Crystal record: ZrRhPdAu (Pmmm)

The starting structure is a calculated one from the Alexandria database (agm005186651).

We optimised the atoms and lattice with plane-wave r2SCAN in our DFT code, keeping the symmetry. For comparison we relaxed it with the hybrid HSE06 (our DFT code), PBEsol (our DFT code) and the machine-learned potential MACE-MPA-0.

Computing times, on virtual CPUs of a shared AMD EPYC server
Method | k-points | One run
r2SCAN (our DFT code) | 9×9×8 | 37 s on 1 CPU
r2SCAN (VASP) | 9×9×8 | not given
PBEsol (our DFT code) | 9×9×8 | 26 s on 1 CPU
MGGAC (VASP) | 9×9×8 | not given
r2SCAN+SOC (our DFT code) | 9×9×8 | 2.9 min on 2 CPUs
HSE06 (our DFT code) | 7×7×7 | 53 s on 2 CPUs
MACE-MPA-0 | n/a | under 1 s on 1 CPU
PBEsol+DMFT (w2dynamics) | 10×10×10 | not given
One run is the wall time to compute the 4-atom cell from scratch, at fixed geometry with those k-points, plus any analysis of its bands, orbitals and charges, which differs between methods. DMFT's k-points and times are for primitive cells, which can have fewer atoms, and one run covers its bands and all the iterations of its loop.

HSE06 tends to make a metal's bands too wide and its moments too large, so a GGA is often nearer to measurement. The density of states is a broadened average over interpolated bands, and can be 20% or more from the value at the Fermi level itself.

Formation energy (eV/atom): r2SCAN gives −0.760, HSE06 gives −0.863, PBEsol gives −0.751, MACE-MPA-0 gives −0.692
Volume per atom (Å³): r2SCAN gives 16.28, HSE06 gives 16.16, PBEsol gives 15.93, MACE-MPA-0 gives 16.62
Bulk modulus (GPa): HSE06 gives 197, PBEsol gives 206, MACE-MPA-0 gives 199
Density of states at E_F (states/eV per atom): r2SCAN gives 0.19, HSE06 gives 0.13, PBEsol gives 0.18
Shear modulus (GPa): HSE06 gives 92, PBEsol gives 96, MACE-MPA-0 gives 81
Debye temperature from elasticity (K): HSE06 gives 353, PBEsol gives 360, MACE-MPA-0 gives 333
Highest phonon at Γ (cm⁻¹): HSE06 gives 198, PBEsol gives 198, MACE-MPA-0 gives 187

It has no band gap in r2SCAN. It has none in HSE06 either. Dynamical mean-field theory (PBEsol+DMFT in w2dynamics; U = 5.1 eV and J = 0.7 eV on Pd d; U = 4.5 eV and J = 0.67 eV on Rh d) describes the paramagnet at 600 K. Such results depend on U and J. The paramagnet is a Fermi liquid. It has a mass enhancement of 1.0 and no large unscreened d moment.

At 0 K, PBEsol finds no imaginary vibration at the zone centre.

The crystal is orthorhombic (Pmmm). Its primitive cell in JSON:
{"lattice_angstrom": [[3.8318, 0.0, 0.0], [0.0, 4.0145, 0.0], [0.0, 0.0, 4.2335]], "species": ["Zr", "Rh", "Pd", "Au"], "fractional": [[0.0, 0.0, 0.0], [0.5, 0.5, 0.0], [0.5, 0.0, 0.5], [0.0, 0.5, 0.5]]}